Relaxed structures: IrCoNi4Al6

In IrCoNi4Al6, one Al atom in 12 (next to 6 Al, 2 Co, 2 Ir and 4 Ni) was replaced by Si, Zn or Ga. All runs used one cell of 24 atoms, in which the atoms and the lattice relaxed.

IrCoNi4Al6 (Fmm2), relaxed in r2SCAN:
{"group": "Fmm2", "cell": {"a": 5.707, "b": 5.709, "c": 17.69}, "sites": [["Al", "8b", 0.25, 0.25, 0.0829], ["Al", "8b", 0.25, 0.25, 0.2456], ["Al", "8b", 0.25, 0.25, 0.4216], ["Co", "4a", 0, 0, 0.5003], ["Ir", "4a", 0, 0, 0.3344], ["Ni", "4a", 0, 0, 0.0033], ["Ni", "4a", 0, 0, 0.1671], ["Ni", "4a", 0, 0, 0.6616], ["Ni", "4a", 0, 0, 0.833]]}

IrCoNi4Al6 (started in Fmm2), relaxed in PBEsol (doubtful: it relaxed to a cell whose proportions differ from the given one's by over 8%):
{"group": "I4mm", "cell": {"a": 4.034, "c": 17.68}, "sites": [["Al", "4b", 0, 0.5, 0.0783], ["Al", "4b", 0, 0.5, 0.2542], ["Al", "4b", 0, 0.5, 0.4172], ["Co", "2a", 0, 0, 0.4998], ["Ir", "2a", 0, 0, 0.6657], ["Ni", "2a", 0, 0, 0.167], ["Ni", "2a", 0, 0, 0.3384], ["Ni", "2a", 0, 0, 0.8329], ["Ni", "2a", 0, 0, 0.9967]]}

IrCoNi4Al6 (Fmm2), relaxed in HSE06:
{"group": "Fmm2", "cell": {"a": 5.682, "b": 5.688, "c": 17.778}, "sites": [["Al", "8b", 0.25, 0.25, 0.0831], ["Al", "8b", 0.25, 0.25, 0.2451], ["Al", "8b", 0.25, 0.25, 0.4221], ["Co", "4a", 0, 0, 0.499], ["Ir", "4a", 0, 0, 0.3351], ["Ni", "4a", 0, 0, 0.0038], ["Ni", "4a", 0, 0, 0.1684], ["Ni", "4a", 0, 0, 0.6595], ["Ni", "4a", 0, 0, 0.8335]]}

Si substituting for Al (next to 6 Al, 2 Co, 2 Ir and 4 Ni) in IrCoNi4Al6 (Fmm2), 1 in 12, relaxed in r2SCAN:
24
Lattice="-4.0352 4.0215 0 -4.0347 -4.021 0 2.0174 2.0105 8.8206" pbc="T T T"
Ni -8.029 0 0.015
Ni -4.075 0.001 0.015
Al -2.017 0 1.432
Al -4.035 -2.01 1.45
Al -6.052 0 1.486
Al -4.035 2.011 1.454
Ni -2.026 -2.002 2.845
Ni -2.009 2.002 2.845
Ni -4.027 -0.01 2.947
Ni -0.008 0.01 2.947
Al -6.052 0 4.341
Al -2.017 0 4.344
Al -4.035 2.011 4.3
Al -4.035 -2.01 4.365
Ir -4.036 0.045 5.931
Ni -6.027 2.01 5.921
Ni -2.043 2.011 5.921
Ir -4.035 3.977 5.931
Al -2.017 0 7.44
Al 0 2.011 7.437
Al -2.018 4.021 7.44
Si -4.035 2.011 7.474
Co -4.035 0.052 8.783
Co -4.035 3.97 8.783

Si substituting for Al (next to 6 Al, 2 Co, 2 Ir and 4 Ni) in IrCoNi4Al6 (Fmm2), 1 in 12, relaxed in PBEsol (doubtful: it relaxed to a cell whose proportions differ from the given one's by over 8%):
24
Lattice="-4.0336 4.0194 0 -4.0334 -4.0191 0 2.0167 2.0096 8.8158" pbc="T T T"
Ni -8.026 0 0.016
Ni -4.075 0.001 0.016
Al -4.033 -2.009 1.447
Al -2.017 0 1.428
Al -6.05 0 1.486
Al -4.034 2.01 1.451
Ni -2.026 -1.999 2.845
Ni -2.007 1.999 2.845
Ni -4.024 -0.011 2.947
Ni -0.009 0.011 2.947
Al -6.05 0 4.34
Al -2.017 0 4.344
Al -4.034 2.01 4.299
Al -4.033 -2.009 4.365
Ir -4.034 0.045 5.927
Ni -6.024 2.009 5.917
Ni -2.043 2.01 5.917
Ir -4.033 3.975 5.927
Al -2.017 0 7.435
Al 0 2.01 7.434
Al -2.017 4.019 7.436
Si -4.034 2.01 7.467
Co -4.034 0.055 8.776
Co -4.033 3.965 8.776

Si substituting for Al (next to 6 Al, 2 Co, 2 Ir and 4 Ni) in IrCoNi4Al6 (Fmm2), 1 in 12, relaxed in HSE06:
24
Lattice="-4.032 4.0119 0 -4.0321 -4.012 0 2.016 2.006 8.824" pbc="T T T"
Ni -8.025 0 0.024
Ni -4.071 0 0.024
Al -2.016 0 1.432
Al -4.032 -2.006 1.452
Al -6.048 0 1.485
Al -4.032 2.006 1.454
Ni -2.024 -1.998 2.814
Ni -2.008 1.998 2.814
Ni -4.025 -0.011 2.975
Ni -0.007 0.01 2.975
Al -6.048 0 4.341
Al -2.016 0 4.341
Al -4.032 2.006 4.299
Al -4.032 -2.006 4.365
Ir -4.032 0.049 5.944
Ni -6.031 2.006 5.923
Ni -2.033 2.006 5.923
Ir -4.031 3.962 5.944
Al -2.016 0 7.449
Al 0 2.006 7.444
Al -2.016 4.012 7.449
Si -4.032 2.006 7.488
Co -4.032 0.053 8.764
Co -4.032 3.959 8.764

Zn substituting for Al (next to 6 Al, 2 Co, 2 Ir and 4 Ni) in IrCoNi4Al6 (Fmm2), 1 in 12, relaxed in r2SCAN:
24
Lattice="-4.0174 4.0232 0 -4.0167 -4.0225 0 2.0084 2.0112 8.913" pbc="T T T"
Co -2.008 -1.992 0.019
Co -2.009 1.992 0.019
Ni -3.995 0 0.065
Ni -0.022 0 0.065
Al -4.017 -2.011 1.479
Al -6.026 0.001 1.469
Al -2.009 0 1.481
Al -4.017 2.012 1.48
Ni -6.026 2.01 2.878
Ni -2.008 2.013 2.878
Ni -4.021 -0.002 2.975
Ni -4.014 4.026 2.975
Al -4.017 -2.011 4.391
Al -6.026 0.001 4.377
Al -2.009 0 4.374
Al -4.017 2.012 4.376
Ir -4.017 -0.006 5.944
Ir -0.001 0.006 5.944
Ni -6.022 2.012 5.933
Ni -2.013 2.011 5.933
Al -2.009 0 7.512
Zn -4.017 2.012 7.548
Al 0 2.011 7.504
Al -2.009 4.023 7.511

Zn substituting for Al (next to 6 Al, 2 Co, 2 Ir and 4 Ni) in IrCoNi4Al6 (Fmm2), 1 in 12, relaxed in PBEsol (doubtful: it relaxed to a cell whose proportions differ from the given one's by over 8%):
24
Lattice="-4.017 4.0228 0 -4.0155 -4.0213 0 2.0078 2.0107 8.8964" pbc="T T T"
Co -2.008 -1.991 0.017
Co -2.009 1.992 0.017
Ni -3.996 0.001 0.064
Ni -0.021 0 0.064
Al -4.016 -2.01 1.474
Al -6.024 0.001 1.459
Al -2.008 0 1.475
Al -4.017 2.012 1.474
Ni -6.025 2.009 2.875
Ni -2.008 2.014 2.875
Ni -4.021 -0.002 2.97
Ni -4.013 4.026 2.97
Al -4.016 -2.01 4.387
Al -6.024 0.001 4.372
Al -2.008 0 4.369
Al -4.017 2.012 4.371
Ir -4.016 -0.003 5.934
Ir -0.001 0.004 5.934
Ni -6.019 2.013 5.922
Ni -2.014 2.011 5.922
Al -2.008 0 7.499
Zn -4.017 2.012 7.533
Al 0 2.011 7.49
Al -2.009 4.022 7.498

Zn substituting for Al (next to 6 Al, 2 Co, 2 Ir and 4 Ni) in IrCoNi4Al6 (Fmm2), 1 in 12, relaxed in HSE06:
24
Lattice="-4.0017 4.0101 0 -4.0006 -4.009 0 2.0003 2.0045 8.9622" pbc="T T T"
Co -2 -1.978 0.006
Co -2.001 1.979 0.006
Ni -3.973 0 0.078
Ni -0.028 0 0.078
Al -4.001 -2.004 1.497
Al -6.002 0.001 1.482
Al -2.001 0 1.5
Al -4.001 2.005 1.496
Ni -6.001 2.003 2.862
Ni -2.002 2.007 2.862
Ni -4.005 -0.001 3.014
Ni -3.998 4.012 3.014
Al -4.001 -2.004 4.401
Al -6.002 0.001 4.392
Al -2.001 0 4.391
Al -4.001 2.005 4.4
Ni -2.001 -2.004 5.967
Ir -4.001 -0.015 5.984
Ir 0 0.015 5.984
Ni -2 2.005 5.967
Al 0 2.005 7.549
Al -2.001 0 7.554
Zn -4.001 2.005 7.584
Al -2.001 4.01 7.554

Ga substituting for Al (next to 6 Al, 2 Co, 2 Ir and 4 Ni) in IrCoNi4Al6 (Fmm2), 1 in 12, relaxed in r2SCAN:
24
Lattice="-4.0343 4.0354 0 -4.0353 -4.0364 0 2.0177 2.0182 8.8637" pbc="T T T"
Co -2.017 -2.017 0.003
Co -2.017 2.017 0.003
Ni -4.026 0 0.062
Ni -0.009 0 0.062
Al -4.035 -2.018 1.47
Al -6.052 -0.001 1.483
Al -2.017 0 1.467
Al -4.035 2.017 1.47
Ni -2.02 -2.017 2.863
Ni -2.015 2.016 2.863
Ni -4.034 -0.004 2.961
Ni -0.001 0.004 2.961
Al -4.035 2.017 4.339
Al -4.035 -2.018 4.364
Al -6.052 -0.001 4.353
Al -2.017 0 4.353
Ir -4.035 0.003 5.922
Ni -6.049 2.017 5.9
Ni -2.02 2.018 5.9
Ir -4.034 4.032 5.922
Al -2.017 0 7.471
Ga -4.035 2.017 7.505
Al 0 2.018 7.468
Al -2.017 4.036 7.471

Ga substituting for Al (next to 6 Al, 2 Co, 2 Ir and 4 Ni) in IrCoNi4Al6 (Fmm2), 1 in 12, relaxed in PBEsol (doubtful: it relaxed to a cell whose proportions differ from the given one's by over 8%):
24
Lattice="-4.032 4.0329 0 -4.0322 -4.0331 0 2.0161 2.0166 8.8584" pbc="T T T"
Co -2.016 -2.017 0
Co -2.016 2.017 0
Ni -4.024 0 0.062
Ni -0.008 0 0.062
Al -4.032 -2.017 1.466
Al -6.048 0 1.479
Al -2.016 0 1.463
Al -4.032 2.016 1.467
Ni -2.018 -2.015 2.863
Ni -2.014 2.015 2.863
Ni -4.031 -0.004 2.96
Ni -0.001 0.004 2.96
Al -4.032 2.016 4.339
Al -4.032 -2.017 4.364
Al -6.048 0 4.353
Al -2.016 0 4.352
Ir -4.032 0.005 5.919
Ni -6.044 2.016 5.898
Ni -2.02 2.016 5.898
Ir -4.032 4.028 5.919
Al -2.016 0 7.468
Ga -4.032 2.016 7.5
Al 0 2.017 7.464
Al -2.016 4.033 7.468

Ga substituting for Al (next to 6 Al, 2 Co, 2 Ir and 4 Ni) in IrCoNi4Al6 (Fmm2), 1 in 12, relaxed in HSE06:
24
Lattice="-4.0198 4.0217 0 -4.0236 -4.0254 0 2.0118 2.0127 8.8964" pbc="T T T"
Ni -4.009 -0.002 0.074
Ni -0.012 0 0.074
Al -4.023 -2.014 1.479
Al -6.033 -0.003 1.489
Al -2.011 -0.001 1.477
Al -4.021 2.01 1.479
Ni -2.013 -2.012 2.839
Ni -2.009 2.01 2.839
Ni -4.022 -0.005 2.996
Ni 0 0.003 2.996
Al -4.021 2.01 4.35
Al -4.023 -2.014 4.368
Al -6.033 -0.003 4.36
Al -2.011 -0.001 4.359
Ni -2.013 -2.013 5.925
Ni -2.008 2.011 5.925
Ir -4.022 -0.001 5.955
Ir 0 -0.001 5.955
Al -2.011 -0.001 7.508
Ga -4.021 2.01 7.538
Al 0.001 2.012 7.505
Al -2.009 4.023 7.508
Co -4.022 -0.008 8.879
Co 0 0.006 8.879
